Relaxed structures from a DFT study of interstitial Al in SiO2 (P3221)

They can include metastable forms and reference structures, such as a clean host or a free molecule. Learned potentials proposed many of the starting structures, and made any amorphous part.

A periodic cell (AlO48Si24, charge +3), relaxed in r2SCAN:
73
Lattice="-4.9196 -8.521 0 -9.8392 0 0 0 0 -10.8317" pbc="T T T"
Si -8.557 -6.287 -10.824
Si -13.384 -6.167 -10.825
Si -11.072 -2.148 -10.818
O -7.102 -6.008 -10.167
O -4.625 -1.793 -10.153
O -9.58 -1.582 -10.182
O -12.006 -6.002 -10.106
O -4.749 -6.953 -9.874
O -9.552 -6.785 -9.664
O -7.143 -2.484 -9.742
O -2.194 -2.489 -9.635
Si -6.176 -6.516 -8.968
Si -8.514 -2.272 -8.968
Si -3.664 -2.266 -8.952
Si -10.97 -6.555 -8.948
O -9.188 -3.63 -8.493
O -6.582 -7.97 -8.426
O -11.557 -7.944 -8.398
O -4.134 -3.671 -8.346
O -5.93 -5.433 -7.852
O -8.491 -1.137 -7.85
O -10.917 -5.445 -7.793
O -3.568 -1.139 -7.819
Si -12.463 -8.514 -7.178
Si -10.007 -4.25 -7.208
Si -2.616 -0.001 -7.193
Si -5.062 -4.246 -7.149
O -13.42 -7.351 -6.61
O -8.417 -7.296 -6.644
O -10.916 -3.078 -6.596
O -6.018 -3.099 -6.55
O -8.982 -4.806 -6.092
O -4.158 -4.86 -5.979
O -6.612 -0.6 -6.021
O -1.676 -0.587 -6.029
Si -13.437 -6.258 -5.412
Si -8.481 -6.204 -5.449
Si -10.977 -1.979 -5.412
Si -6.06 -1.974 -5.376
O -11.943 -6.031 -4.855
O -7.011 -6.01 -4.809
O -9.514 -1.727 -4.774
O -4.596 -1.72 -4.739
O -9.474 -6.719 -4.27
O -4.545 -6.786 -4.203
O -2.121 -2.518 -4.247
O -7.042 -2.444 -4.174
Si -10.958 -6.507 -3.686
Si -6.035 -6.535 -3.647
Si -8.539 -2.266 -3.618
Si -3.586 -2.311 -3.629
O -11.53 -7.881 -3.021
O -6.567 -7.931 -2.99
O -4.146 -3.696 -3.021
O -9.074 -3.645 -2.985
O -10.952 -5.443 -2.462
O -5.998 -5.482 -2.411
O -3.455 -1.272 -2.361
O -8.506 -1.16 -2.381
Si -9.976 -4.327 -1.853
Si -5.09 -4.276 -1.863
Si -7.417 -0.087 -1.881
Si -2.62 -0.009 -1.879
O -5.995 -3.145 -1.171
O -8.422 -7.463 -1.099
O -10.919 -3.197 -1.136
O -13.423 -7.575 -0.988
O -9.052 -4.929 -0.682
O -4.109 -4.885 -0.687
O -6.514 -0.627 -0.68
O -1.478 -0.593 -0.678
Al -14.688 -8.456 -0.049
Si -6.048 -2.031 -0.014

A periodic cell (AlO48Si24, charge +1), relaxed in r2SCAN:
73
Lattice="-4.9196 -8.521 0 -9.8392 0 0 0 0 -10.8317" pbc="T T T"
Si -8.667 -6.227 -10.826
Si -6.002 -1.968 -10.674
O -12.22 -6.174 -10.142
O -7.232 -6.038 -10.113
O -9.266 -1.438 -10.1
O -4.936 -7.1 -9.965
O -4.621 -1.576 -9.953
O -9.703 -6.746 -9.71
O -2.14 -2.424 -9.731
O -7.006 -2.534 -9.55
Si -6.239 -6.589 -9.001
Si -11.117 -6.54 -8.988
Si -8.483 -2.219 -8.956
Si -3.544 -2.253 -8.943
O -4.078 -3.708 -8.481
O -9.156 -3.603 -8.461
O -6.688 -7.967 -8.344
O -11.577 -7.913 -8.301
O -5.842 -5.496 -7.934
O -11.072 -5.335 -7.924
O -8.419 -1.236 -7.662
O -3.434 -1.304 -7.649
Si -4.996 -4.275 -7.285
Si -10.078 -4.222 -7.289
Si -2.601 -0.059 -7.079
Si -7.527 -0.03 -7.091
O -5.973 -3.132 -6.707
O -10.953 -3.074 -6.569
O -13.389 -7.404 -6.458
O -8.504 -7.442 -6.508
O -9.145 -4.916 -6.167
O -4.071 -4.849 -6.102
O -6.519 -0.614 -5.98
O -1.567 -0.554 -5.945
Si -5.974 -2.053 -5.498
Si -8.58 -6.229 -5.437
Si -3.591 -6.204 -5.377
Si -10.906 -1.986 -5.375
O -4.478 -1.846 -4.951
O -7.088 -5.905 -4.907
O -9.408 -1.826 -4.797
O -11.971 -5.968 -4.74
O -6.923 -2.605 -4.306
O -9.519 -6.673 -4.19
O -4.623 -6.583 -4.193
O -2.041 -2.453 -4.164
Si -6.127 -6.316 -3.682
Si -8.388 -2.384 -3.683
Si -3.561 -2.213 -3.679
Si -10.979 -6.413 -3.554
O -6.644 -7.685 -3.005
O -8.925 -3.753 -3.038
O -4.145 -3.569 -3.024
O -11.552 -7.755 -2.842
O -3.636 -0.934 -2.677
O -6.145 -5.172 -2.543
O -8.287 -1.281 -2.49
O -10.931 -5.294 -2.393
Si -7.643 -8.356 -1.946
Si -5.076 -4.173 -1.863
Si -9.9 -4.178 -1.82
Si -7.426 -0.131 -1.806
O -8.593 -7.306 -1.192
O -10.638 -2.909 -1.196
O -13.594 -7.763 -1.053
O -5.858 -3.072 -1.01
O -4.211 -5.11 -0.84
O -1.727 -0.508 -0.807
O -9.045 -4.81 -0.611
Si -2.292 -2.553 -0.576
O -6.531 -0.614 -0.576
Si -3.737 -6.388 -0.075
Al -0.166 -0.221 -0.106

A periodic cell (AlO48Si24, charge -1), relaxed in r2SCAN:
73
Lattice="-4.9196 -8.521 0 -9.8392 0 0 0 0 -10.8317" pbc="T T T"
Si -8.908 -6.348 -10.744
Si -10.866 -2.055 -10.743
Si -5.779 -2.108 -10.548
O -5.989 -0.54 -10.431
O -7.314 -6.338 -10.327
O -9.351 -1.776 -10.252
O -12.131 -5.942 -10.134
O -4.302 -2.418 -10.004
O -4.749 -6.762 -9.741
O -6.933 -2.8 -9.673
O -1.839 -2.572 -9.429
O -9.658 -6.33 -9.271
Si -6.224 -6.473 -9.156
Si -8.353 -2.334 -9.099
Si -11.199 -6.206 -8.828
Si -3.311 -2.484 -8.764
O -8.941 -3.72 -8.531
O -6.133 -5.101 -8.292
O -6.556 -7.745 -8.215
O -11.723 -7.492 -8.049
O -8.2 -1.199 -7.956
O -3.802 -3.77 -7.911
O -11.179 -4.972 -7.779
O -3.39 -1.168 -7.818
Si -9.922 -4.075 -7.316
Si -5.174 -4.33 -7.248
Si -7.509 -8.46 -7.136
Si -7.527 -0.02 -7.094
O -10.429 -2.642 -6.811
O -8.547 -7.374 -6.558
O -5.945 -3.099 -6.55
O -13.561 -7.762 -6.224
O -9.076 -4.812 -6.152
O -4.826 -5.387 -6.113
O -6.425 -0.615 -6.077
O -1.703 -0.489 -5.9
Si -8.724 -6.218 -5.452
Si -10.888 -1.905 -5.464
Si -5.992 -1.992 -5.37
Si -3.983 -6.471 -5.293
O -12.449 -5.667 -4.908
O -2.188 -2.934 -4.904
O -4.55 -1.777 -4.657
O -7.392 -6.053 -4.577
O -9.957 -6.642 -4.519
O -9.597 -1.639 -4.546
O -7.093 -2.451 -4.282
O -4.938 -6.891 -4.05
Si -11.369 -6.268 -3.861
Si -3.272 -2.365 -3.84
O -12.154 -7.632 -3.504
Si -8.488 -2.189 -3.502
Si -6.315 -6.329 -3.409
O -2.254 -1.293 -3.16
O -9.07 -3.59 -2.939
O -3.811 -3.487 -2.828
O -6.007 -4.929 -2.682
O -11.044 -5.309 -2.586
O -6.932 -7.357 -2.333
O -8.248 -1.146 -2.297
Si -12.345 -8.261 -1.998
Si -2.51 -0.31 -1.897
Si -10.036 -4.267 -1.835
Si -4.981 -4.019 -1.84
O -4.069 -0.522 -1.712
O -13.453 -7.344 -1.192
O -5.819 -2.803 -1.194
O -10.947 -3.176 -1.075
Al -10.211 -8.129 -0.908
O -9.098 -4.927 -0.712
O -4.269 -4.872 -0.672
O -1.663 -0.721 -0.567
Si -3.717 -6.243 -0.032

A periodic cell (AlO48Si24, charge -3), relaxed in r2SCAN:
73
Lattice="-4.9196 -8.521 0 -9.8392 0 0 0 0 -10.8317" pbc="T T T"
Si -10.813 -2.096 -10.754
Si -5.723 -2.245 -10.479
O -5.566 -0.684 -10.483
O -7.237 -6.012 -10.293
O -12.096 -6.006 -10.226
O -9.325 -1.795 -10.177
O -4.323 -2.826 -9.912
O -4.713 -6.633 -9.671
O -9.54 -6.638 -9.58
O -1.792 -2.69 -9.459
O -6.931 -2.634 -9.484
Si -11.044 -6.461 -9.075
Si -6.192 -6.233 -9.132
Si -8.4 -2.321 -8.964
Si -3.24 -2.522 -8.779
O -11.655 -7.755 -8.321
O -8.977 -3.691 -8.349
O -6.63 -7.459 -8.165
O -5.969 -4.902 -8.199
O -3.361 -1.044 -8.112
O -11.019 -5.307 -7.929
O -8.381 -1.201 -7.794
O -3.614 -3.645 -7.676
Si -7.547 -8.397 -7.257
Si -10.025 -4.245 -7.259
Si -12.48 -8.485 -7.161
Si -5.053 -4.138 -7.113
O -10.885 -3.024 -6.691
O -13.545 -7.493 -6.474
O -8.652 -7.485 -6.504
O -5.806 -2.866 -6.471
O -1.677 -0.55 -6.154
O -9.158 -4.938 -6.076
O -6.539 -0.464 -6.021
O -4.784 -5.166 -5.934
Si -1.31 -1.977 -5.473
Si -8.762 -6.335 -5.367
Si -3.923 -6.374 -5.335
Si -6.024 -1.798 -5.258
O -12.332 -5.738 -4.909
O -9.701 -1.771 -4.797
O -7.37 -6.16 -4.592
O -2.527 -2.548 -4.626
O -4.732 -1.438 -4.396
O -9.929 -6.748 -4.346
O -7.212 -2.387 -4.334
O -4.885 -6.94 -4.165
Si -11.383 -6.373 -3.738
Si -8.678 -2.256 -3.656
Si -6.194 -6.268 -3.474
O -12.256 -7.681 -3.399
Si -3.421 -1.759 -3.374
O -9.16 -3.703 -3.124
O -5.79 -4.765 -3.02
O -2.085 -0.851 -2.991
O -11.187 -5.253 -2.595
O -3.765 -3.151 -2.558
O -8.646 -1.208 -2.447
O -6.654 -7.075 -2.19
O -4.105 -0.667 -2.044
Si -7.573 -0.027 -1.978
Si -9.999 -4.383 -1.907
Si -4.921 -4.013 -1.882
Si -7.475 -8.438 -1.605
Al -10.298 -8.284 -1.143
O -13.493 -7.62 -1.028
O -8.949 -5.17 -1.01
O -10.748 -3.244 -1.042
O -5.938 -3.072 -1.035
O -4.218 -5.085 -0.912
O -1.669 -0.761 -0.447
Si -8.677 -6.65 -0.243
Si -3.699 -6.348 -0.066

A periodic cell (AlO48Si24, charge -2, atomic moments summing to 0.4 μB), relaxed in r2SCAN:
73
Lattice="-4.9196 -8.521 0 -9.8392 0 0 0 0 -10.8317" pbc="T T T"
Si -10.848 -2.078 -10.753
O -5.565 -0.671 -10.469
Si -5.729 -2.237 -10.447
O -7.2 -6.062 -10.288
O -12.072 -6.005 -10.249
O -9.367 -1.745 -10.185
O -4.351 -2.823 -9.853
O -4.685 -6.67 -9.676
O -9.572 -6.627 -9.567
O -1.817 -2.683 -9.469
O -6.968 -2.615 -9.505
Si -6.149 -6.271 -9.11
Si -11.072 -6.439 -9.043
Si -8.434 -2.293 -8.981
Si -3.243 -2.536 -8.738
O -8.992 -3.691 -8.414
O -11.694 -7.728 -8.302
O -6.601 -7.495 -8.159
O -5.95 -4.916 -8.226
O -3.348 -1.064 -8.062
O -11.032 -5.28 -7.912
O -8.405 -1.192 -7.796
O -3.594 -3.684 -7.65
Si -10.006 -4.219 -7.283
Si -7.53 -8.406 -7.226
Si -12.51 -8.481 -7.146
Si -5.055 -4.155 -7.117
O -10.821 -2.964 -6.724
O -8.639 -7.463 -6.521
O -5.809 -2.861 -6.524
O -13.574 -7.501 -6.435
O -9.126 -4.904 -6.105
O -1.674 -0.533 -6.093
O -6.554 -0.467 -6.021
O -4.857 -5.182 -5.918
Si -1.267 -1.975 -5.471
Si -8.758 -6.307 -5.396
Si -3.97 -6.37 -5.314
Si -6.02 -1.812 -5.298
O -12.385 -5.691 -4.91
O -2.494 -2.631 -4.685
O -9.681 -1.776 -4.74
O -7.385 -6.158 -4.584
O -4.701 -1.466 -4.456
O -9.949 -6.702 -4.393
O -7.177 -2.426 -4.35
O -4.9 -6.93 -4.108
Si -11.395 -6.322 -3.791
Si -8.621 -2.268 -3.635
Si -6.235 -6.275 -3.452
Si -3.399 -1.854 -3.478
O -12.217 -7.655 -3.422
O -9.117 -3.7 -3.069
O -2.069 -0.947 -3.051
O -5.859 -4.793 -2.934
O -11.16 -5.284 -2.577
O -3.788 -3.185 -2.603
O -8.504 -1.217 -2.424
O -6.757 -7.124 -2.196
O -4.084 -0.656 -2.091
Si -12.444 -8.475 -1.998
Si -10.01 -4.361 -1.887
Si -4.939 -4.008 -1.863
Si -2.543 -0.021 -1.719
Al -10.23 -8.333 -1.122
O -13.472 -7.581 -1.066
O -10.779 -3.211 -1.06
O -5.916 -3.013 -1.035
O -9.02 -5.17 -0.934
O -4.227 -5.054 -0.872
O -1.734 -0.75 -0.468
Si -8.647 -6.589 -0.147
Si -3.686 -6.332 -0.068

A periodic cell (AlO48Si24, atomic moments summing to 0.5 μB), relaxed in r2SCAN:
73
Lattice="-4.9196 -8.521 0 -9.8392 0 0 0 0 -10.8317" pbc="T T T"
Si -13.425 -6.315 -10.811
Si -8.427 -6.29 -10.777
Si -6.033 -2.023 -10.721
O -11.886 -6.134 -10.404
O -6.973 -6.072 -10.127
O -9.302 -1.452 -10.143
O -4.638 -1.615 -10.039
O -2.214 -2.567 -9.835
O -9.465 -6.659 -9.595
O -7.03 -2.523 -9.561
O -4.435 -6.535 -9.456
Si -10.979 -6.467 -9.087
Si -3.563 -2.264 -9.011
Si -8.499 -2.155 -8.973
Si -5.986 -6.509 -8.932
O -11.533 -7.814 -8.401
O -4.178 -3.62 -8.386
O -9.163 -3.509 -8.394
O -6.408 -7.9 -8.23
O -11.077 -5.264 -8.016
O -6.06 -5.371 -7.79
O -3.333 -1.198 -7.83
O -8.387 -1.117 -7.723
Si -10.113 -4.187 -7.288
Si -12.406 -8.426 -7.18
Si -5.125 -4.196 -7.214
Si -2.513 -0.009 -7.14
O -8.459 -7.405 -6.613
O -6.099 -3.047 -6.637
O -13.34 -7.287 -6.524
O -11.03 -3.09 -6.535
O -9.223 -4.932 -6.161
O -4.177 -4.783 -6.041
O -6.483 -0.478 -6.049
O -1.651 -0.58 -5.902
Si -8.651 -6.27 -5.48
Si -6.022 -1.917 -5.488
Si -3.667 -6.158 -5.38
Si -10.996 -2.007 -5.334
O -4.496 -1.815 -5.001
O -7.221 -5.925 -4.814
O -9.494 -1.845 -4.774
O -12.092 -5.897 -4.65
O -9.662 -6.837 -4.341
O -4.738 -6.673 -4.283
O -6.968 -2.352 -4.248
O -2.123 -2.474 -4.115
Si -6.204 -6.412 -3.665
Si -3.668 -2.252 -3.681
Si -11.042 -6.485 -3.577
Si -8.454 -2.305 -3.636
O -4.319 -3.616 -3.12
O -6.728 -7.801 -3.032
O -8.857 -3.74 -3.038
O -11.697 -7.776 -2.849
O -3.821 -0.967 -2.691
O -6.142 -5.322 -2.48
O -10.753 -5.424 -2.415
O -8.484 -1.21 -2.436
Si -7.689 -8.517 -1.965
Si -5.083 -4.267 -1.856
Si -9.754 -4.308 -1.811
Si -7.556 -0.105 -1.742
O -10.558 -3.172 -1.07
O -8.474 -7.48 -1.037
O -5.896 -3.188 -0.995
O -1.765 -0.909 -1.032
O -13.603 -7.729 -0.875
O -4.107 -5.139 -0.9
O -8.771 -4.936 -0.706
Si -2.256 -2.696 -0.708
O -6.552 -0.69 -0.649
Al -0.406 -0.262 -0.04

A periodic cell (AlO48Si24, charge +2, atomic moments summing to 0.5 μB), relaxed in r2SCAN:
73
Lattice="-4.9196 -8.521 0 -9.8392 0 0 0 0 -10.8317" pbc="T T T"
Si -8.5 -6.3 -10.81
Si -13.281 -6.199 -10.772
Si -1.299 -2.181 -10.785
O -9.662 -1.489 -10.304
O -7.021 -6.086 -10.195
O -4.594 -1.925 -10.106
O -11.936 -5.872 -10.023
O -4.621 -6.965 -9.842
O -7.203 -2.334 -9.825
O -9.489 -6.734 -9.615
O -2.154 -2.563 -9.516
Si -8.599 -2.107 -9.093
Si -6.057 -6.593 -9.015
Si -10.905 -6.477 -8.903
Si -3.633 -2.318 -8.877
O -9.222 -3.472 -8.535
O -6.535 -8.012 -8.429
O -11.501 -7.863 -8.356
O -4.102 -3.694 -8.21
O -5.901 -5.499 -7.873
O -8.543 -0.996 -7.947
O -3.572 -1.126 -7.805
O -10.829 -5.381 -7.735
Si -12.474 -8.462 -7.211
Si -7.518 -8.506 -7.212
Si -9.933 -4.146 -7.22
Si -5.119 -4.302 -7.112
O -8.388 -7.254 -6.697
O -13.389 -7.303 -6.574
O -6.149 -3.176 -6.589
O -10.86 -3.044 -6.51
O -8.845 -4.716 -6.163
O -6.673 -0.655 -6.075
O -1.703 -0.562 -6.004
O -4.288 -4.887 -5.871
Si -8.446 -6.147 -5.517
Si -6.145 -2.035 -5.432
Si -3.656 -6.268 -5.334
Si -1.162 -1.933 -5.347
O -4.648 -1.849 -4.861
O -7.006 -6.016 -4.803
O -12.033 -5.951 -4.741
O -9.566 -1.643 -4.662
O -9.513 -6.631 -4.4
O -4.6 -6.898 -4.172
O -7.098 -2.454 -4.188
O -2.176 -2.48 -4.212
Si -10.944 -6.485 -3.696
Si -3.683 -2.334 -3.664
Si -6.091 -6.613 -3.617
Si -8.553 -2.213 -3.552
O -11.445 -7.913 -3.1
O -6.739 -7.99 -3.034
O -4.185 -3.724 -3.017
O -9.114 -3.575 -2.911
O -3.717 -1.221 -2.469
O -10.86 -5.5 -2.417
O -6.008 -5.542 -2.405
O -8.411 -1.113 -2.32
Si -7.252 -0.066 -1.866
Si -2.776 -0.072 -1.89
Si -5.07 -4.367 -1.837
Si -9.95 -4.343 -1.779
O -8.507 -7.467 -1.102
O -5.992 -3.276 -1.104
O -10.959 -3.325 -1.019
O -13.104 -7.552 -0.918
O -6.233 -0.688 -0.817
O -4.033 -4.957 -0.716
O -8.951 -4.919 -0.66
O -1.77 -0.799 -0.731
Al -4.975 -8.352 -0.496
Si -5.995 -2.079 -0.034

A periodic cell (AlO48Si24, charge +3), relaxed in r2SCAN:
73
Lattice="-4.9196 -8.521 0 -9.8392 0 0 0 0 -10.8317" pbc="T T T"
Si -3.595 -6.104 -10.798
Si -10.951 -2.089 -10.818
O -7.088 -6.034 -10.22
O -4.739 -1.831 -10.159
O -9.524 -1.806 -10.149
O -12.058 -5.723 -10.015
O -7.151 -2.802 -9.853
Al -4.955 -0.002 -9.948
O -9.656 -6.696 -9.695
O -4.597 -6.7 -9.698
O -2.174 -2.498 -9.646
Si -8.52 -2.416 -9.059
Si -6.032 -6.437 -9.039
Si -3.589 -2.259 -8.99
Si -11.097 -6.311 -8.901
O -11.366 -7.943 -8.601
O -9.112 -3.755 -8.397
O -3.725 -0.696 -8.381
O -6.507 -7.806 -8.346
O -4.066 -3.442 -8.079
O -6.003 -5.234 -7.984
O -8.208 -1.285 -7.967
O -10.938 -5.413 -7.62
Si -7.607 -8.35 -7.316
Si -7.412 -0.065 -7.318
Si -5.099 -4.251 -7.087
Si -9.969 -4.2 -7.091
O -13.319 -7.452 -6.76
O -8.551 -7.204 -6.723
O -10.847 -2.988 -6.538
O -6.07 -3.169 -6.42
O -1.982 -0.679 -6.164
O -6.374 -0.569 -6.211
O -4.217 -5.058 -6.019
O -9.02 -4.759 -5.932
Si -13.53 -6.475 -5.452
Si -8.541 -6.21 -5.423
Si -6.056 -1.931 -5.383
Si -1.196 -1.874 -5.383
O -12.088 -6.311 -4.773
O -7.057 -6.087 -4.829
O -4.588 -1.743 -4.755
O -9.624 -1.466 -4.693
O -4.727 -7.067 -4.339
O -9.525 -6.79 -4.291
O -2.121 -2.418 -4.183
O -7.145 -2.215 -4.246
Si -10.984 -6.587 -3.649
Si -6.129 -6.643 -3.637
Si -3.615 -2.311 -3.608
Si -8.592 -2.055 -3.574
O -4.09 -3.763 -3.098
O -9.118 -3.471 -3.007
O -6.923 -7.829 -2.851
O -11.293 -7.944 -2.807
O -10.99 -5.342 -2.621
O -5.919 -5.53 -2.486
O -3.648 -1.315 -2.309
O -8.387 -1.078 -2.264
Si -10.01 -4.275 -1.945
Si -5.038 -4.32 -1.938
Si -12.331 -8.456 -1.706
Si -2.698 -0.178 -1.71
O -6.009 -3.108 -1.406
O -13.138 -7.246 -1.052
O -8.984 -5.102 -0.961
O -10.902 -3.294 -1.038
O -1.592 -0.727 -0.691
O -8.655 -7.844 -0.627
O -4.18 -4.765 -0.633
O -6.439 -0.578 -0.424
Si -6.177 -2.216 -0.123
Si -8.509 -6.27 -0.032

A periodic cell (AlO48Si24, charge +3), relaxed in r2SCAN:
73
Lattice="-4.9196 -8.521 0 -9.8392 0 0 0 0 -10.8317" pbc="T T T"
Si -8.564 -6.251 -10.74
Si -5.978 -2.109 -10.746
O -9.46 -1.827 -10.391
O -7.039 -6 -10.265
O -11.863 -5.928 -10.235
O -4.527 -2.007 -10.063
O -4.527 -6.519 -9.808
O -2.025 -2.602 -9.638
O -7.038 -2.533 -9.61
O -9.459 -6.705 -9.481
Si -5.979 -6.421 -9.127
Si -8.562 -2.28 -9.134
Si -10.973 -6.467 -8.986
Si -3.43 -2.296 -8.919
O -9.122 -3.628 -8.454
O -11.587 -7.864 -8.442
O -6.392 -7.801 -8.412
O -5.932 -5.269 -7.954
O -3.868 -3.588 -8.003
O -8.614 -1.099 -8.019
O -3.355 -1.061 -7.889
O -10.967 -5.4 -7.765
Si -12.618 -8.479 -7.386
Si -7.336 -8.431 -7.268
Si -10.013 -4.205 -7.247
Si -4.982 -4.298 -7.145
O -13.508 -7.307 -6.704
O -8.283 -7.29 -6.616
O -10.925 -3.067 -6.559
O -5.904 -3.252 -6.208
O -8.977 -4.762 -6.103
O -6.861 -0.631 -6.142
O -1.507 -0.503 -6.055
O -4.509 -5.043 -5.692
Si -8.537 -6.179 -5.51
Si -1.123 -1.936 -5.418
Si -6.126 -1.793 -5.413
Si -13.539 -6.482 -5.338
O -7.011 -5.856 -4.787
O -4.708 -1.39 -4.798
O -12.107 -6.183 -4.712
O -9.522 -1.826 -4.679
Al -5.946 -4.265 -4.52
O -9.521 -6.707 -4.361
O -2.268 -2.348 -4.328
O -4.708 -7.139 -4.241
O -7.01 -2.674 -4.249
Si -3.701 -2.05 -3.702
Si -6.127 -6.739 -3.625
Si -10.962 -6.593 -3.621
Si -8.537 -2.351 -3.529
O -4.508 -3.49 -3.352
O -11.345 -8.025 -2.983
O -6.861 -7.905 -2.902
O -8.975 -3.767 -2.933
O -5.906 -5.279 -2.83
O -10.925 -5.462 -2.482
O -8.284 -1.236 -2.425
O -3.67 -1.227 -2.334
Si -4.981 -4.233 -1.897
Si -10.014 -4.323 -1.792
Si -7.337 -0.097 -1.772
Si -2.781 -0.052 -1.656
O -10.97 -3.129 -1.275
O -13.195 -7.468 -1.149
O -5.928 -3.258 -1.089
O -8.615 -7.429 -1.027
O -3.865 -4.942 -1.04
O -9.127 -4.902 -0.583
O -6.394 -0.729 -0.629
O -1.75 -0.663 -0.598
Si -13.269 -6.232 -0.12
Si -10.975 -2.061 -0.054

A periodic cell (AlO48Si24, charge +2, atomic moments summing to 0.4 μB), relaxed in r2SCAN:
73
Lattice="-4.9196 -8.521 0 -9.8392 0 0 0 0 -10.8317" pbc="T T T"
Si -6.112 -2.225 -10.728
O -9.548 -1.821 -10.38
O -11.843 -6.113 -10.284
O -6.91 -6.119 -10.274
O -4.7 -2.012 -10.024
O -4.422 -6.894 -9.716
O -2.104 -2.407 -9.673
O -9.365 -6.678 -9.597
O -7.168 -2.714 -9.469
Si -5.867 -6.585 -9.134
Si -8.66 -2.016 -9.094
Si -10.855 -6.427 -9.049
Si -3.509 -2.159 -8.95
O -6.398 -7.758 -8.203
O -11.306 -7.737 -8.235
O -5.697 -5.182 -8.194
O -8.506 -0.719 -8.219
Al -7.329 -4.163 -8.12
O -10.905 -5.158 -8.036
O -3.761 -3.456 -8.019
O -9.028 -3.26 -8.046
O -3.516 -0.869 -8.007
Si -12.425 -8.375 -7.29
Si -7.523 -8.348 -7.192
Si -4.806 -4.242 -7.146
Si -10.157 -4.109 -7.107
O -6.157 -3.298 -6.772
O -13.339 -7.28 -6.564
O -8.48 -7.18 -6.643
O -11.148 -3.014 -6.525
O -6.782 -0.811 -6.217
O -9.23 -4.776 -5.966
O -1.841 -0.529 -5.957
O -4.194 -4.914 -5.86
Si -6.26 -2.14 -5.512
Si -8.622 -6.179 -5.384
Si -3.662 -6.341 -5.265
Si -1.337 -1.918 -5.318
O -4.782 -1.983 -4.92
O -7.157 -5.901 -4.759
O -9.696 -1.76 -4.707
O -12.095 -6.156 -4.529
O -7.277 -2.701 -4.421
O -4.765 -6.922 -4.266
O -9.587 -6.833 -4.278
O -2.33 -2.479 -4.184
Si -6.213 -6.599 -3.632
Si -8.665 -2.393 -3.638
Si -3.833 -2.33 -3.632
Si -10.988 -6.717 -3.488
O -6.868 -7.983 -3.14
O -9.205 -3.783 -3.033
O -4.343 -3.704 -2.972
O -11.392 -8.174 -2.907
O -3.852 -1.166 -2.504
O -6.058 -5.602 -2.369
O -8.426 -1.344 -2.438
O -10.864 -5.675 -2.267
Si -2.793 -0.088 -1.92
Si -9.995 -4.414 -1.773
Si -5.128 -4.435 -1.769
Si -7.489 -0.217 -1.778
O -13.288 -7.51 -1.224
O -8.513 -7.45 -1.135
O -11 -3.32 -1.143
O -6.089 -3.388 -0.986
O -1.758 -0.766 -0.874
O -4.06 -5.007 -0.701
O -8.924 -4.883 -0.642
O -6.715 -0.867 -0.491
Si -13.298 -6.37 -0.09
Si -1.211 -2.076 -0.141
Si -8.429 -6.293 -0.023

A periodic cell (AlO48Si24, charge +1), relaxed in r2SCAN:
73
Lattice="-4.9196 -8.521 0 -9.8392 0 0 0 0 -10.8317" pbc="T T T"
O -7.083 -6.052 -10.33
O -11.913 -6.183 -10.174
O -9.55 -1.919 -10.176
O -4.499 -1.75 -10.216
O -2.1 -2.599 -9.65
O -6.995 -2.29 -9.697
O -9.464 -6.795 -9.583
O -4.603 -6.538 -9.642
Si -8.413 -0.881 -9.646
Si -6.1 -6.36 -9.11
Si -10.926 -6.551 -8.954
Si -3.5 -2.178 -9.02
O -6.487 -7.658 -8.253
O -11.349 -7.91 -8.176
O -4.054 -3.482 -8.239
O -6.149 -5.016 -8.135
O -8.813 -3.973 -8.145
Al -7.483 -2.951 -8.127
O -3.422 -0.983 -7.952
O -10.985 -5.382 -7.846
O -8.192 -1.289 -7.789
Si -5.065 -4.19 -7.252
Si -7.459 -8.396 -7.189
Si -12.371 -8.499 -7.089
Si -10.001 -4.32 -7.137
O -10.873 -3.042 -6.662
O -6.179 -3.006 -6.728
O -13.445 -7.414 -6.596
O -8.452 -7.315 -6.532
O -4.358 -4.954 -6.061
O -1.635 -0.565 -6.039
O -6.602 -0.577 -5.858
O -9.276 -4.914 -5.809
Si -10.956 -1.978 -5.452
Si -3.707 -6.306 -5.414
Si -8.609 -6.284 -5.296
Si -6.101 -2 -5.332
O -4.581 -1.96 -4.871
O -12.073 -6.015 -4.837
O -9.496 -1.787 -4.781
O -7.153 -6.003 -4.655
O -4.687 -6.838 -4.261
O -2.113 -2.538 -4.305
O -9.614 -6.908 -4.201
O -7.082 -2.608 -4.228
Si -11.093 -6.565 -3.659
Si -3.568 -2.364 -3.652
Si -6.116 -6.578 -3.552
Si -8.564 -2.354 -3.588
O -11.691 -7.951 -3.106
O -9.103 -3.743 -2.992
O -4.104 -3.748 -3.036
O -6.649 -7.965 -2.94
O -11.034 -5.464 -2.484
O -3.579 -1.235 -2.499
O -5.944 -5.497 -2.369
O -8.484 -1.267 -2.393
Si -7.553 -0.061 -1.858
Si -10.066 -4.347 -1.84
Si -4.967 -4.349 -1.808
Si -2.67 -0.092 -1.798
O -13.392 -7.449 -1.159
O -10.969 -3.174 -1.21
O -8.559 -7.503 -1.145
O -5.891 -3.215 -1.12
O -6.444 -0.663 -0.83
O -9.157 -4.99 -0.68
O -3.94 -4.909 -0.702
O -1.734 -0.706 -0.63
Si -5.921 -1.993 -0.085
Si -13.37 -6.305 -0.005
Si -8.584 -6.338 -0.028
Si -10.994 -2.09 -0.02
